Relaxed structures: SiO2

The amount of Fe in SiO2 was varied, by putting it in place of one Si atom in cells of 48, 24 and 12 atoms. In each cell the atoms and the lattice relaxed.

SiO2 (I-42d), relaxed in optPBE-vdW (VASP):
{"group": "I-42d", "cell": {"a": 4.904, "c": 7.368}, "sites": [["O", "8d", 0.1134, 0.75, 0.125], ["Si", "4a", 0, 0, 0]]}

SiO2 (I-42d), relaxed in r2SCANh (our DFT code):
{"group": "I-42d", "cell": {"a": 4.954, "c": 7.303}, "sites": [["O", "8d", 0.0946, 0.75, 0.125], ["Si", "4a", 0, 0, 0]]}

Fe substituting for Si in SiO2 (I-42d), 6.25% Fe, spin-polarized, relaxed in r2SCAN (our DFT code):
{"group": "I-4", "cell": {"a": 9.967, "c": 14.445}, "sites": [["Fe", "2d", 0, 0.5, 0.75], ["O", "8g", 0.0401, 0.3738, 0.3137], ["O", "8g", 0.0472, 0.8771, 0.8083], ["O", "8g", 0.0489, 0.8765, 0.3194], ["O", "8g", 0.0749, 0.3609, 0.8061], ["O", "8g", 0.108, 0.7017, 0.9342], ["O", "8g", 0.1132, 0.2151, 0.4477], ["O", "8g", 0.1362, 0.1877, 0.9337], ["O", "8g", 0.1408, 0.7002, 0.4364], ["Si", "2c", 0, 0.5, 0.25], ["Si", "4e", 0, 0, 0.2564], ["Si", "8g", 0.0091, 0.7466, 0.3796], ["Si", "8g", 0.0133, 0.2422, 0.8707], ["Si", "8g", 0.2348, 0.7447, 0.9973]]}

Fe substituting for Si in SiO2 (I-42d), 6.25% Fe, spin-polarized, relaxed in PBEsol (our DFT code):
{"group": "I-4", "cell": {"a": 10.042, "c": 14.476}, "sites": [["Fe", "2d", 0, 0.5, 0.75], ["O", "8g", 0.0388, 0.3737, 0.3137], ["O", "8g", 0.047, 0.8774, 0.8086], ["O", "8g", 0.0483, 0.8767, 0.3194], ["O", "8g", 0.0724, 0.3606, 0.8049], ["O", "8g", 0.1078, 0.7027, 0.9347], ["O", "8g", 0.1128, 0.2158, 0.4478], ["O", "8g", 0.1366, 0.1892, 0.933], ["O", "8g", 0.141, 0.7012, 0.4364], ["Si", "2c", 0, 0.5, 0.25], ["Si", "4e", 0, 0, 0.2562], ["Si", "8g", 0.0094, 0.7468, 0.3796], ["Si", "8g", 0.0129, 0.2424, 0.8706], ["Si", "8g", 0.2349, 0.7445, 0.9976]]}

Fe substituting for Si in SiO2 (I-42d), 6.25% Fe, spin-polarized, relaxed in optPBE-vdW (VASP):
{"group": "I-4", "cell": {"a": 9.898, "c": 14.544}, "sites": [["Fe", "2d", 0, 0.5, 0.75], ["O", "8g", 0.048, 0.3738, 0.3138], ["O", "8g", 0.0539, 0.877, 0.8088], ["O", "8g", 0.0561, 0.8766, 0.3189], ["O", "8g", 0.0816, 0.3601, 0.8057], ["O", "8g", 0.1077, 0.6946, 0.9341], ["O", "8g", 0.1136, 0.2076, 0.4477], ["O", "8g", 0.1358, 0.1811, 0.9341], ["O", "8g", 0.1409, 0.6931, 0.4362], ["Si", "2c", 0, 0.5, 0.25], ["Si", "4e", 0, 0, 0.256], ["Si", "8g", 0.0089, 0.7467, 0.3795], ["Si", "8g", 0.0134, 0.2423, 0.8709], ["Si", "8g", 0.2349, 0.7448, 0.9971]]}

Fe substituting for Si in SiO2 (I-42d), 6.25% Fe, spin-polarized, relaxed in r2SCAN+rVV10 (our DFT code):
{"group": "I-4", "cell": {"a": 9.815, "c": 14.381}, "sites": [["Fe", "2d", 0, 0.5, 0.75], ["O", "8g", 0.0465, 0.3736, 0.3139], ["O", "8g", 0.0534, 0.8772, 0.8084], ["O", "8g", 0.0557, 0.8767, 0.3195], ["O", "8g", 0.0802, 0.3601, 0.805], ["O", "8g", 0.1072, 0.6959, 0.9341], ["O", "8g", 0.1131, 0.2089, 0.4481], ["O", "8g", 0.1364, 0.1819, 0.9332], ["O", "8g", 0.1414, 0.6937, 0.4365], ["Si", "2c", 0, 0.5, 0.25], ["Si", "4e", 0, 0, 0.2565], ["Si", "8g", 0.0094, 0.7466, 0.3798], ["Si", "8g", 0.0134, 0.2421, 0.8703], ["Si", "8g", 0.2344, 0.7448, 0.9973]]}

Fe substituting for Si in SiO2 (I-42d), 6.25% Fe, spin-polarized, relaxed in r2SCANh (our DFT code):
{"group": "I-4", "cell": {"a": 9.975, "c": 14.429}, "sites": [["Fe", "2d", 0, 0.5, 0.75], ["O", "8g", 0.0384, 0.3738, 0.3137], ["O", "8g", 0.0454, 0.877, 0.808], ["O", "8g", 0.0472, 0.8764, 0.3197], ["O", "8g", 0.0737, 0.3614, 0.8063], ["O", "8g", 0.1079, 0.7033, 0.934], ["O", "8g", 0.1131, 0.2171, 0.4479], ["O", "8g", 0.1363, 0.1889, 0.9336], ["O", "8g", 0.1409, 0.7016, 0.4365], ["Si", "2c", 0, 0.5, 0.25], ["Si", "4e", 0, 0, 0.2567], ["Si", "8g", 0.0092, 0.7465, 0.3798], ["Si", "8g", 0.0135, 0.2422, 0.8707], ["Si", "8g", 0.2346, 0.7447, 0.9972]]}

Fe substituting for Si in SiO2 (I-42d), 6.25% Fe, spin-polarized, relaxed in HSE06 (our DFT code):
{"group": "I-4", "cell": {"a": 10.103, "c": 14.486}, "sites": [["Fe", "2d", 0, 0.5, 0.75], ["O", "8g", 0.033, 0.3739, 0.3135], ["O", "8g", 0.0403, 0.877, 0.8079], ["O", "8g", 0.0416, 0.8763, 0.3198], ["O", "8g", 0.0687, 0.3621, 0.8068], ["O", "8g", 0.1087, 0.7081, 0.934], ["O", "8g", 0.1133, 0.2222, 0.4475], ["O", "8g", 0.1361, 0.1938, 0.9339], ["O", "8g", 0.1402, 0.7069, 0.4366], ["Si", "2c", 0, 0.5, 0.25], ["Si", "4e", 0, 0, 0.2566], ["Si", "8g", 0.0089, 0.7465, 0.3797], ["Si", "8g", 0.0133, 0.2423, 0.871], ["Si", "8g", 0.235, 0.7448, 0.9973]]}

Fe substituting for Si in SiO2 (I-42d), 12.5% Fe, spin-polarized, relaxed in r2SCAN (our DFT code):
{"group": "I-4", "cell": {"a": 7.101, "c": 14.3}, "sites": [["Fe", "2b", 0, 0, 0.5], ["O", "8g", 0.0646, 0.8266, 0.9351], ["O", "8g", 0.0709, 0.3213, 0.1892], ["O", "8g", 0.0807, 0.3273, 0.6875], ["O", "8g", 0.0817, 0.7965, 0.4421], ["Si", "2a", 0, 0, 0], ["Si", "2c", 0, 0.5, 0.25], ["Si", "2d", 0, 0.5, 0.75], ["Si", "8g", 0.2422, 0.243, 0.1254]]}

Fe substituting for Si in SiO2 (I-42d), 12.5% Fe, spin-polarized, relaxed in PBEsol (our DFT code):
{"group": "I-4", "cell": {"a": 7.161, "c": 14.3}, "sites": [["Fe", "2b", 0, 0, 0.5], ["O", "8g", 0.0643, 0.8272, 0.9348], ["O", "8g", 0.0734, 0.3233, 0.1889], ["O", "8g", 0.0809, 0.3281, 0.6875], ["O", "8g", 0.085, 0.7987, 0.4439], ["Si", "2a", 0, 0, 0], ["Si", "2c", 0, 0.5, 0.25], ["Si", "2d", 0, 0.5, 0.75], ["Si", "8g", 0.2426, 0.757, 0.8749]]}

Fe substituting for Si in SiO2 (I-42d), 12.5% Fe, spin-polarized, relaxed in optPBE-vdW (VASP):
{"group": "I-4", "cell": {"a": 7.064, "c": 14.405}, "sites": [["Fe", "2b", 0, 0, 0.5], ["O", "8g", 0.0588, 0.8208, 0.9351], ["O", "8g", 0.0643, 0.315, 0.1894], ["O", "8g", 0.0751, 0.3212, 0.6875], ["O", "8g", 0.0757, 0.7892, 0.4422], ["Si", "2a", 0, 0, 0], ["Si", "2c", 0, 0.5, 0.25], ["Si", "2d", 0, 0.5, 0.75], ["Si", "8g", 0.2419, 0.2431, 0.1254]]}

Fe substituting for Si in SiO2 (I-42d), 12.5% Fe, spin-polarized, relaxed in r2SCAN+rVV10 (our DFT code):
{"group": "I-4", "cell": {"a": 6.999, "c": 14.214}, "sites": [["Fe", "2b", 0, 0, 0.5], ["O", "8g", 0.0584, 0.8209, 0.935], ["O", "8g", 0.0656, 0.3159, 0.1891], ["O", "8g", 0.0749, 0.3213, 0.6874], ["O", "8g", 0.0771, 0.7901, 0.4431], ["Si", "2a", 0, 0, 0], ["Si", "2c", 0, 0.5, 0.25], ["Si", "2d", 0, 0.5, 0.75], ["Si", "8g", 0.2424, 0.2429, 0.1251]]}

Fe substituting for Si in SiO2 (I-42d), 12.5% Fe, spin-polarized, relaxed in r2SCANh (our DFT code):
{"group": "I-4", "cell": {"a": 7.104, "c": 14.281}, "sites": [["Fe", "2b", 0, 0, 0.5], ["O", "8g", 0.0661, 0.8278, 0.9351], ["O", "8g", 0.0722, 0.3226, 0.1892], ["O", "8g", 0.0819, 0.3287, 0.6875], ["O", "8g", 0.0827, 0.7983, 0.442], ["Si", "2a", 0, 0, 0], ["Si", "2c", 0, 0.5, 0.25], ["Si", "2d", 0, 0.5, 0.75], ["Si", "8g", 0.2422, 0.243, 0.1255]]}

Fe substituting for Si in SiO2 (I-42d), 12.5% Fe, spin-polarized, relaxed in HSE06 (our DFT code):
{"group": "I-4", "cell": {"a": 7.193, "c": 14.352}, "sites": [["Fe", "2b", 0, 0, 0.5], ["O", "8g", 0.0711, 0.8325, 0.9352], ["O", "8g", 0.077, 0.3274, 0.1892], ["O", "8g", 0.0866, 0.3338, 0.6876], ["O", "8g", 0.0871, 0.8044, 0.4417], ["Si", "2a", 0, 0, 0], ["Si", "2c", 0, 0.5, 0.25], ["Si", "2d", 0, 0.5, 0.75], ["Si", "8g", 0.2423, 0.2431, 0.1256]]}

Fe substituting for Si in SiO2 (I-42d), 25% Fe, spin-polarized, relaxed in r2SCAN (our DFT code) (doubtful):
{"group": "P-4", "cell": {"a": 4.95, "c": 7.709}, "sites": [["Fe", "1b", 0, 0, 0.5], ["O", "4h", 0.1117, 0.7408, 0.3581], ["O", "4h", 0.2493, 0.3971, 0.1169], ["Si", "1c", 0.5, 0.5, 0], ["Si", "2g", 0, 0.5, 0.2351]]}

Fe substituting for Si in SiO2 (I-42d), 25% Fe, spin-polarized, relaxed in PBEsol (our DFT code) (doubtful: the cells may differ in a second way, such as a distortion that only some of them made, so their differences needn't come from the stated change):
{"group": "P-4", "cell": {"a": 5.014, "c": 7.726}, "sites": [["Fe", "1b", 0, 0, 0.5], ["O", "4h", 0.1021, 0.7424, 0.359], ["O", "4h", 0.2494, 0.4036, 0.1172], ["Si", "1c", 0.5, 0.5, 0], ["Si", "2g", 0, 0.5, 0.2354]]}

Fe substituting for Si in SiO2 (I-42d), 25% Fe, spin-polarized, relaxed in WC (GPAW) (doubtful: the cells may differ in a second way, such as a distortion that only some of them made, so their differences needn't come from the stated change):
{"group": "P-4", "cell": {"a": 5.03, "c": 7.766}, "sites": [["Fe", "1b", 0, 0, 0.5], ["O", "4h", 0.1056, 0.7417, 0.3586], ["O", "4h", 0.2494, 0.4008, 0.1169], ["Si", "1c", 0.5, 0.5, 0], ["Si", "2g", 0, 0.5, 0.2351]]}

Fe substituting for Si in SiO2 (I-42d), 25% Fe, spin-polarized, relaxed in optPBE-vdW (VASP) (doubtful: the cells may differ in a second way, such as a distortion that only some of them made, so their differences needn't come from the stated change):
{"group": "P-4", "cell": {"a": 4.882, "c": 7.791}, "sites": [["Fe", "1b", 0, 0, 0.5], ["O", "4h", 0.1295, 0.7411, 0.3577], ["O", "4h", 0.2492, 0.3801, 0.1169], ["Si", "1c", 0.5, 0.5, 0], ["Si", "2g", 0, 0.5, 0.2353]]}

Fe substituting for Si in SiO2 (I-42d), 25% Fe, spin-polarized, relaxed in r2SCAN+rVV10 (our DFT code) (doubtful: the cells may differ in a second way, such as a distortion that only some of them made, so their differences needn't come from the stated change):
{"group": "P-4", "cell": {"a": 4.837, "c": 7.705}, "sites": [["Fe", "1b", 0, 0, 0.5], ["O", "4h", 0.128, 0.7412, 0.3578], ["O", "4h", 0.2492, 0.3815, 0.1171], ["Si", "1c", 0.5, 0.5, 0], ["Si", "2g", 0, 0.5, 0.2355]]}
